Relaxed structures: RuCo3

Films of RuCo3 with (10-10) faces were cut to different thicknesses. Each has the bulk's composition, and bare surfaces. The in-plane lattice was held at the bulk's, and all atoms relaxed.

RuCo3 (P-3m1), spin-polarized, relaxed in r2SCAN:
{"group": "P-3m1", "cell": {"a": 2.575, "c": 16.154}, "sites": [["Co", "2d", "1/3", "2/3", 0.0599], ["Co", "2d", "1/3", "2/3", 0.3022], ["Co", "2d", "1/3", "2/3", 0.8175], ["Ru", "2d", "1/3", "2/3", 0.5663]]}

RuCo3 (P-3m1), spin-polarized, relaxed in PBEsol:
{"group": "P-3m1", "cell": {"a": 2.56, "c": 15.926}, "sites": [["Co", "2d", "1/3", "2/3", 0.0609], ["Co", "2d", "1/3", "2/3", 0.3033], ["Co", "2d", "1/3", "2/3", 0.8176], ["Ru", "2d", "1/3", "2/3", 0.5675]]}

The (10-10) surface of RuCo3 (P-3m1), 4.4 Å film, spin-polarized, relaxed in r2SCAN:
16
Lattice="2.5759 0 0 0 16.1546 0 0 0 15.9561" pbc="T T F"
Ru 1.288 6.999 6.505
Co 1.288 11.241 6.714
Co 1.288 2.972 6.766
Co 1.288 15.165 6.757
Co 0 0.986 7.203
Co 0 4.938 7.221
Ru 0 9.083 7.199
Co 0 13.191 7.19
Co 0 11.216 8.735
Co 0 2.963 8.766
Ru 0 7.072 8.757
Co 0 15.169 8.753
Co 1.288 0.99 9.2
Co 1.288 4.913 9.242
Co 1.288 13.183 9.19
Ru 1.288 9.155 9.451

The (10-10) surface of RuCo3 (P-3m1), 4.4 Å film, spin-polarized, relaxed in PBEsol:
16
Lattice="2.56 0 0 0 15.9256 0 0 0 15.9561" pbc="T T F"
Ru 1.28 6.895 6.508
Co 1.28 2.932 6.722
Co 1.28 11.059 6.695
Co 1.28 14.953 6.727
Co 0 0.98 7.225
Co 0 4.87 7.244
Ru 0 8.976 7.195
Co 0 13.001 7.221
Co 0 2.925 8.735
Co 0 11.056 8.712
Co 0 14.945 8.731
Ru 0 6.95 8.761
Co 1.28 0.972 9.229
Co 1.28 12.993 9.234
Co 1.28 4.867 9.261
Ru 1.28 9.031 9.448

The (10-10) surface of RuCo3 (P-3m1), 6.7 Å film, spin-polarized, relaxed in r2SCAN:
24
Lattice="2.5759 0 0 0 16.1546 0 0 0 18.1731" pbc="T T F"
Ru 1.288 6.943 6.432
Co 1.288 11.246 6.74
Co 1.288 2.942 6.756
Co 1.288 15.162 6.792
Ru 0 9.07 7.136
Co 0 0.979 7.274
Co 0 4.903 7.257
Co 0 13.192 7.28
Ru 0 7.035 8.684
Co 0 2.975 8.775
Co 0 11.207 8.758
Co 0 15.163 8.799
Co 1.288 0.992 9.374
Co 1.288 4.948 9.415
Co 1.288 13.18 9.399
Ru 1.288 9.12 9.489
Co 1.288 2.962 10.893
Co 1.288 11.252 10.916
Co 1.288 15.176 10.899
Ru 1.288 7.085 11.037
Co 0 0.993 11.381
Co 0 4.908 11.434
Co 0 13.213 11.417
Ru 0 9.212 11.741

The (10-10) surface of RuCo3 (P-3m1), 6.7 Å film, spin-polarized, relaxed in PBEsol:
24
Lattice="2.56 0 0 0 15.9256 0 0 0 18.1731" pbc="T T F"
Ru 1.28 6.858 6.442
Co 1.28 2.912 6.723
Co 1.28 11.086 6.711
Co 1.28 14.955 6.729
Ru 0 8.979 7.147
Co 0 0.973 7.309
Co 0 4.844 7.268
Co 0 13.019 7.299
Ru 0 6.923 8.693
Co 0 11.043 8.744
Co 0 2.933 8.765
Co 0 14.946 8.767
Co 1.28 0.98 9.407
Co 1.28 4.882 9.43
Co 1.28 12.992 9.408
Ru 1.28 9.003 9.48
Co 1.28 2.907 10.874
Co 1.28 11.082 10.905
Co 1.28 14.953 10.864
Ru 1.28 6.947 11.027
Co 0 0.97 11.444
Co 0 13.013 11.45
Co 0 4.839 11.462
Ru 0 9.068 11.731

The (10-10) surface of RuCo3 (P-3m1), 8.9 Å film, spin-polarized, relaxed in r2SCAN:
32
Lattice="2.5759 0 0 0 16.1546 0 0 0 20.3902" pbc="T T F"
Ru 1.288 6.923 6.366
Co 1.288 11.259 6.745
Co 1.288 2.916 6.797
Co 1.288 15.158 6.848
Ru 0 9.07 7.096
Co 0 0.967 7.345
Co 0 4.886 7.268
Co 0 13.191 7.34
Ru 0 7.023 8.609
Co 0 2.982 8.816
Co 0 11.208 8.771
Co 0 15.158 8.854
Co 1.288 0.991 9.422
Co 1.288 4.952 9.429
Ru 1.288 9.107 9.41
Co 1.288 13.165 9.446
Co 1.288 2.99 10.944
Ru 1.288 7.048 10.98
Co 1.288 11.203 10.961
Co 1.288 15.163 10.968
Co 0 0.997 11.536
Co 0 4.946 11.619
Co 0 13.173 11.574
Ru 0 9.132 11.781
Co 0 2.964 13.05
Co 0 15.188 13.045
Co 0 11.269 13.122
Ru 0 7.085 13.294
Co 1.288 0.997 13.542
Co 1.288 4.895 13.645
Co 1.288 13.239 13.593
Ru 1.288 9.231 14.025

The (10-10) surface of RuCo3 (P-3m1), 8.9 Å film, spin-polarized, relaxed in PBEsol:
32
Lattice="2.56 0 0 0 15.9256 0 0 0 20.3902" pbc="T T F"
Ru 1.28 6.836 6.391
Co 1.28 11.105 6.714
Co 1.28 2.89 6.761
Co 1.28 14.955 6.79
Ru 0 8.976 7.109
Co 0 4.827 7.285
Co 0 0.965 7.377
Co 0 13.021 7.366
Ru 0 6.913 8.624
Co 0 2.936 8.801
Co 0 11.047 8.751
Co 0 14.942 8.826
Co 1.28 4.89 9.443
Ru 1.28 9 9.411
Co 1.28 0.983 9.456
Co 1.28 12.981 9.466
Co 1.28 2.944 10.925
Co 1.28 11.036 10.947
Co 1.28 14.942 10.934
Ru 1.28 6.925 10.979
Co 0 0.984 11.564
Co 0 4.878 11.639
Co 0 12.989 11.589
Ru 0 9.012 11.766
Co 0 2.905 13.025
Co 0 14.961 13.013
Co 0 11.099 13.106
Ru 0 6.95 13.282
Co 1.28 0.97 13.601
Co 1.28 13.035 13.629
Co 1.28 4.821 13.676
Ru 1.28 9.089 13.999

The (10-10) surface of RuCo3 (P-3m1), 11.1 Å film, spin-polarized, relaxed in r2SCAN:
40
Lattice="2.5759 0 0 0 16.1546 0 0 0 22.6072" pbc="T T F"
Ru 1.288 6.906 6.33
Co 1.288 2.895 6.849
Co 1.288 11.265 6.772
Co 1.288 15.155 6.909
Ru 0 9.058 7.037
Co 0 4.866 7.267
Co 0 0.954 7.402
Co 0 13.193 7.379
Ru 0 7.018 8.556
Co 0 11.218 8.791
Co 0 2.974 8.864
Co 0 15.158 8.917
Co 1.288 4.944 9.437
Ru 1.288 9.112 9.37
Co 1.288 0.985 9.488
Co 1.288 13.162 9.496
Ru 1.288 7.037 10.914
Co 1.288 2.995 10.99
Co 1.288 11.208 10.974
Co 1.288 15.162 11.026
Co 0 0.993 11.582
Co 0 4.947 11.633
Co 0 13.16 11.617
Ru 0 9.118 11.693
Co 0 2.993 13.111
Co 0 15.169 13.119
Ru 0 7.042 13.237
Co 0 11.21 13.17
Co 1.288 0.997 13.691
Co 1.288 13.181 13.743
Co 1.288 4.937 13.817
Ru 1.288 9.136 14.051
Co 1.288 2.962 15.228
Co 1.288 15.201 15.205
Co 1.288 11.289 15.34
Ru 1.288 7.097 15.57
Co 0 0.999 15.699
Co 0 4.889 15.835
Co 0 13.26 15.759
Ru 0 9.249 16.277

The (10-10) surface of RuCo3 (P-3m1), 11.1 Å film, spin-polarized, relaxed in PBEsol:
40
Lattice="2.56 0 0 0 15.9256 0 0 0 22.6072" pbc="T T F"
Ru 1.28 6.824 6.36
Co 1.28 11.116 6.735
Co 1.28 2.867 6.798
Co 1.28 14.955 6.841
Ru 0 8.969 7.065
Co 0 4.809 7.283
Co 0 0.954 7.432
Co 0 13.027 7.406
Ru 0 6.909 8.586
Co 0 2.93 8.842
Co 0 11.053 8.769
Co 0 14.941 8.886
Ru 1.28 9.003 9.376
Co 1.28 0.982 9.522
Co 1.28 4.881 9.452
Co 1.28 12.984 9.519
Ru 1.28 6.92 10.914
Co 1.28 2.952 10.965
Co 1.28 11.038 10.956
Co 1.28 14.937 10.989
Co 0 0.989 11.619
Co 0 12.973 11.642
Co 0 4.887 11.651
Ru 0 9.005 11.693
Co 0 2.942 13.088
Co 0 14.944 13.085
Ru 0 6.922 13.232
Co 0 11.044 13.155
Co 1.28 0.984 13.721
Co 1.28 4.873 13.839
Co 1.28 12.996 13.765
Ru 1.28 9.017 14.021
Co 1.28 2.898 15.201
Co 1.28 14.972 15.175
Co 1.28 11.117 15.324
Ru 1.28 6.956 15.543
Co 0 0.97 15.766
Co 0 13.058 15.809
Co 0 4.809 15.872
Ru 0 9.101 16.247
